Relaxed structures: Au3Ag2Cu2In2

In Au3Ag2Cu2In2, every In atom was replaced by Al or Sn. Each began in the structure of Au3Ag2Cu2In2, and the atoms and the lattice relaxed within its symmetry.

Au3Ag2Cu2Al2 (P3m1), held on the lattice of Au3Ag2Cu2In2, relaxed in PBEsol (VASP):
{"group": "P3m1", "cell": {"a": 4.522, "c": 8.439}, "sites": [["Ag", "1a", 0, 0, 0.3423], ["Ag", "1c", "2/3", "1/3", 0.4647], ["Al", "1b", "1/3", "2/3", 0.5619], ["Al", "1c", "2/3", "1/3", 0.1103], ["Au", "1a", 0, 0, 0.9902], ["Au", "1b", "1/3", "2/3", 0.1987], ["Au", "1c", "2/3", "1/3", 0.7962], ["Cu", "1a", 0, 0, 0.6667], ["Cu", "1b", "1/3", "2/3", 0.8691]]}
